Relaxed structures: MgHg2Zn2Se5

In MgHg2Zn2Se5, one Mg atom in 5 was replaced by Be, Ca or Cd. All runs used one cell of 50 atoms, in which the atoms and the lattice relaxed.

Be substituting for Mg in MgHg2Zn2Se5 (I-4m2), 1 in 5, relaxed in HSE06:
{"group": "I-4", "cell": {"a": 9.328, "c": 29.575}, "sites": [["Be", "2c", 0, 0.5, 0.25], ["Hg", "4f", 0, 0.5, 0.6456], ["Hg", "8g", 0.0964, 0.7952, 0.1482], ["Hg", "8g", 0.0981, 0.7931, 0.352], ["Mg", "8g", 0.1113, 0.8011, 0.7491], ["Se", "2b", 0, 0, 0.5], ["Se", "4e", 0, 0, 0.0932], ["Se", "4e", 0, 0, 0.2991], ["Se", "8g", 0.0895, 0.322, 0.2061], ["Se", "8g", 0.092, 0.2962, 0.7989], ["Se", "8g", 0.1002, 0.2993, 0.9996], ["Se", "8g", 0.1006, 0.3013, 0.4088], ["Se", "8g", 0.1029, 0.2972, 0.5922], ["Zn", "4f", 0, 0.5, 0.0453], ["Zn", "8g", 0.099, 0.8002, 0.5464], ["Zn", "8g", 0.0992, 0.8011, 0.9534]]}

Be substituting for Mg in MgHg2Zn2Se5 (I-4m2), 1 in 5, relaxed in PBEsol:
{"group": "I-4", "cell": {"a": 9.246, "c": 29.354}, "sites": [["Be", "2c", 0, 0.5, 0.25], ["Hg", "4f", 0, 0.5, 0.6446], ["Hg", "8g", 0.0959, 0.7949, 0.1476], ["Hg", "8g", 0.0982, 0.7923, 0.3526], ["Mg", "8g", 0.1119, 0.8006, 0.7489], ["Se", "2b", 0, 0, 0.5], ["Se", "4e", 0, 0, 0.0923], ["Se", "4e", 0, 0, 0.2997], ["Se", "8g", 0.0891, 0.3226, 0.2059], ["Se", "8g", 0.0909, 0.296, 0.7996], ["Se", "8g", 0.1003, 0.2993, 0.9996], ["Se", "8g", 0.1006, 0.3015, 0.4098], ["Se", "8g", 0.1032, 0.2967, 0.5912], ["Zn", "4f", 0, 0.5, 0.0448], ["Zn", "8g", 0.099, 0.8003, 0.546], ["Zn", "8g", 0.0991, 0.8012, 0.9538]]}

Be substituting for Mg in MgHg2Zn2Se5 (I-4m2), 1 in 5, relaxed in r2SCAN:
{"group": "I-4", "cell": {"a": 9.29, "c": 29.613}, "sites": [["Be", "2c", 0, 0.5, 0.25], ["Hg", "4f", 0, 0.5, 0.6449], ["Hg", "8g", 0.0955, 0.7949, 0.1476], ["Hg", "8g", 0.0985, 0.7922, 0.3526], ["Mg", "8g", 0.1109, 0.8006, 0.7488], ["Se", "2b", 0, 0, 0.5], ["Se", "4e", 0, 0, 0.092], ["Se", "4e", 0, 0, 0.2993], ["Se", "8g", 0.0898, 0.3214, 0.2063], ["Se", "8g", 0.0914, 0.2959, 0.7991], ["Se", "8g", 0.1003, 0.2994, 0.9996], ["Se", "8g", 0.1006, 0.3015, 0.4098], ["Se", "8g", 0.1029, 0.2969, 0.591], ["Zn", "4f", 0, 0.5, 0.0448], ["Zn", "8g", 0.0991, 0.8003, 0.5459], ["Zn", "8g", 0.0992, 0.801, 0.9539]]}

Ca substituting for Mg in MgHg2Zn2Se5 (I-4m2), 1 in 5, relaxed in HSE06:
{"group": "I-4", "cell": {"a": 9.413, "c": 29.913}, "sites": [["Ca", "2c", 0, 0.5, 0.25], ["Hg", "4f", 0, 0.5, 0.6453], ["Hg", "8g", 0.1013, 0.8038, 0.356], ["Hg", "8g", 0.1019, 0.803, 0.1437], ["Mg", "8g", 0.0901, 0.7989, 0.7508], ["Se", "2b", 0, 0, 0.5], ["Se", "4e", 0, 0, 0.089], ["Se", "4e", 0, 0, 0.3001], ["Se", "8g", 0.098, 0.3016, 0.5897], ["Se", "8g", 0.0995, 0.2993, 0.4096], ["Se", "8g", 0.0999, 0.3004, 0.0002], ["Se", "8g", 0.1071, 0.3034, 0.8003], ["Se", "8g", 0.1083, 0.2821, 0.1963], ["Zn", "4f", 0, 0.5, 0.0457], ["Zn", "8g", 0.1006, 0.7993, 0.955], ["Zn", "8g", 0.1007, 0.7999, 0.5451]]}

Ca substituting for Mg in MgHg2Zn2Se5 (I-4m2), 1 in 5, relaxed in PBEsol:
{"group": "I-4", "cell": {"a": 9.324, "c": 29.713}, "sites": [["Ca", "2c", 0, 0.5, 0.25], ["Hg", "4f", 0, 0.5, 0.6445], ["Hg", "8g", 0.101, 0.8037, 0.3568], ["Hg", "8g", 0.1018, 0.8027, 0.143], ["Mg", "8g", 0.0899, 0.7991, 0.7509], ["Se", "2b", 0, 0, 0.5], ["Se", "4e", 0, 0, 0.0881], ["Se", "4e", 0, 0, 0.3007], ["Se", "8g", 0.0982, 0.3016, 0.5888], ["Se", "8g", 0.0996, 0.2993, 0.4106], ["Se", "8g", 0.0999, 0.3004, 0.0002], ["Se", "8g", 0.1076, 0.3035, 0.801], ["Se", "8g", 0.108, 0.283, 0.1958], ["Zn", "4f", 0, 0.5, 0.0452], ["Zn", "8g", 0.1006, 0.7999, 0.5447], ["Zn", "8g", 0.1006, 0.7993, 0.9555]]}

Ca substituting for Mg in MgHg2Zn2Se5 (I-4m2), 1 in 5, relaxed in r2SCAN:
{"group": "I-4", "cell": {"a": 9.376, "c": 29.93}, "sites": [["Ca", "2c", 0, 0.5, 0.25], ["Hg", "4f", 0, 0.5, 0.6448], ["Hg", "8g", 0.1009, 0.8043, 0.3566], ["Hg", "8g", 0.1025, 0.8033, 0.1431], ["Mg", "8g", 0.0901, 0.7992, 0.751], ["Se", "2b", 0, 0, 0.5], ["Se", "4e", 0, 0, 0.0879], ["Se", "4e", 0, 0, 0.2999], ["Se", "8g", 0.0981, 0.3017, 0.5887], ["Se", "8g", 0.0996, 0.2992, 0.4107], ["Se", "8g", 0.0999, 0.3005, 0.0002], ["Se", "8g", 0.1076, 0.3037, 0.8002], ["Se", "8g", 0.1081, 0.2822, 0.1961], ["Zn", "4f", 0, 0.5, 0.0453], ["Zn", "8g", 0.1005, 0.7998, 0.5446], ["Zn", "8g", 0.1006, 0.7992, 0.9555]]}

Cd substituting for Mg in MgHg2Zn2Se5 (I-4m2), 1 in 5, relaxed in HSE06:
{"group": "I-4", "cell": {"a": 9.383, "c": 29.867}, "sites": [["Cd", "2c", 0, 0.5, 0.25], ["Hg", "4f", 0, 0.5, 0.6455], ["Hg", "8g", 0.1001, 0.8013, 0.3551], ["Hg", "8g", 0.101, 0.801, 0.1449], ["Mg", "8g", 0.098, 0.7998, 0.7499], ["Se", "2b", 0, 0, 0.5], ["Se", "4e", 0, 0, 0.0901], ["Se", "4e", 0, 0, 0.2999], ["Se", "8g", 0.0993, 0.3007, 0.5904], ["Se", "8g", 0.1, 0.3002, 0.0001], ["Se", "8g", 0.1, 0.2997, 0.4095], ["Se", "8g", 0.1011, 0.3004, 0.7998], ["Se", "8g", 0.1026, 0.2946, 0.1988], ["Zn", "4f", 0, 0.5, 0.0457], ["Zn", "8g", 0.1001, 0.7997, 0.9546], ["Zn", "8g", 0.1001, 0.7999, 0.5454]]}

Cd substituting for Mg in MgHg2Zn2Se5 (I-4m2), 1 in 5, relaxed in PBEsol:
{"group": "I-4", "cell": {"a": 9.293, "c": 29.675}, "sites": [["Cd", "2c", 0, 0.5, 0.25], ["Hg", "4f", 0, 0.5, 0.6447], ["Hg", "8g", 0.1002, 0.8011, 0.3559], ["Hg", "8g", 0.1008, 0.8008, 0.1442], ["Mg", "8g", 0.0988, 0.7999, 0.7497], ["Se", "2b", 0, 0, 0.5], ["Se", "4e", 0, 0, 0.0892], ["Se", "4e", 0, 0, 0.3006], ["Se", "8g", 0.0994, 0.3007, 0.5894], ["Se", "8g", 0.1, 0.3001, 0.0001], ["Se", "8g", 0.1001, 0.2997, 0.4105], ["Se", "8g", 0.1005, 0.3, 0.8005], ["Se", "8g", 0.102, 0.2958, 0.1984], ["Zn", "4f", 0, 0.5, 0.0452], ["Zn", "8g", 0.1, 0.7997, 0.9551], ["Zn", "8g", 0.1001, 0.7999, 0.545]]}

Cd substituting for Mg in MgHg2Zn2Se5 (I-4m2), 1 in 5, relaxed in r2SCAN:
{"group": "I-4", "cell": {"a": 9.343, "c": 29.895}, "sites": [["Cd", "2a", 0, 0, 0], ["Hg", "4e", 0, 0, 0.3949], ["Hg", "8g", 0.1, 0.3013, 0.1057], ["Hg", "8g", 0.1013, 0.3011, 0.8943], ["Mg", "8g", 0.0981, 0.2999, 0.4999], ["Se", "2c", 0, 0.5, 0.25], ["Se", "4f", 0, 0.5, 0.0499], ["Se", "4f", 0, 0.5, 0.661], ["Se", "8g", 0.0994, 0.8007, 0.3393], ["Se", "8g", 0.1, 0.8002, 0.7501], ["Se", "8g", 0.1001, 0.7996, 0.1606], ["Se", "8g", 0.1011, 0.8004, 0.5498], ["Se", "8g", 0.1026, 0.7945, 0.9487], ["Zn", "4e", 0, 0, 0.2048], ["Zn", "8g", 0.1, 0.2998, 0.2949], ["Zn", "8g", 0.1001, 0.2997, 0.7051]]}
